Crystal record: TiCoSb2 (P-3m1)

TiCoSb2 was modelled from ScCoSb2 (P-3m1) by replacing Sc by Ti.

Method
We optimised the atoms and lattice with plane-wave r2SCAN in our DFT code, keeping the symmetry. For comparison we relaxed it with the hybrid HSE06 (our DFT code).

Computing times, on virtual CPUs of a shared AMD EPYC server
Method | k-points | One run
r2SCAN (our DFT code) | 10×10×6 | 30 s on 1 CPU
r2SCAN+SOC (VASP) | 10×10×6 | not given
r2SCAN+rVV10 (our DFT code) | 10×10×6 | 18 s on 1 CPU
HSE06 (our DFT code) | 8×8×5 | 35 s on 2 CPUs
PBEsol+DMFT (w2dynamics) | 14×14×8 | not given
One run is the wall time to compute the 4-atom cell from scratch, at fixed geometry with those k-points, plus any analysis of its bands, orbitals and charges, which differs between methods. DMFT's k-points and times are for primitive cells, which can have fewer atoms, and one run covers its bands and all the iterations of its loop.

The properties listed below are for a state with no moment on Co. The plasma energy is the unscreened one, from the bands' slopes on the Fermi surface, which was sampled on a fine grid of its own, and not on the k-mesh. It is not the plasmon's energy, which is shifted by transitions between bands. Among metals that have been measured, Drude fits to optical data mostly come within 10% of such values for simple and noble metals. They are up to about 40% lower for transition metals and their compounds, and lower still for strongly correlated ones. The mean over directions is a root mean square. The product ρλ of resistivity and mean free path follows from the Fermi surface alone, which was sampled on a fine grid of its own, and not on the k-mesh. It assumes one mean free path λ for all electrons, and gives neither ρ nor λ by itself. The smaller it is, the less resistivity a thin film's or wire's surfaces add. As a guide to real films it is rough: among metals that have been measured, fits to resistivity against thickness match it for some, and are larger for most, at times tenfold. The mean over directions is a harmonic one. HSE06 tends to make a metal's bands too wide and its moments too large, so a GGA is often nearer to measurement.

Properties
Property | r2SCAN | HSE06
Formation energy (eV/atom) | −0.275 | −0.231
Volume per atom (Å³) | 19.08 | 18.76
Drude plasma energy (mean over directions), in eV | 3.51 | n/a
Resistivity times mean free path, ρλ (mean over directions), in 10⁻¹⁶ Ω m² | 13.1 | n/a

It has no band gap in r2SCAN, and the states at the Fermi level are mainly Ti d and Co d. It has none in HSE06 either. Dynamical mean-field theory (PBEsol+DMFT in w2dynamics; U = 7.3 eV and J = 0.88 eV on Co d; U = 3.7 eV and J = 0.57 eV on Ti d; a static U of 2 eV on Sb p) describes the paramagnet at 600 K. Such results depend on U and J, and some true Mott insulators stay metals. The paramagnet is a Fermi liquid. It has a mass enhancement of 1.4 and no large unscreened d moment.

Stability
At 0 K, PBEsol in our DFT code finds an imaginary vibration in a supercell of 128 atoms, which may only come from too few k-points, though PBEsol in the program VASP finds no imaginary vibration at the zone centre.

Structure
The crystal is trigonal (P-3m1). Its primitive cell in extended XYZ format, in Å:
4
Lattice="3.8883 0 0 -1.9441 3.3673 0 0 0 5.8284" pbc="T T T"
Ti 0 0 0
Co 0 0 2.914
Sb 0 2.245 1.688
Sb 1.944 1.122 4.141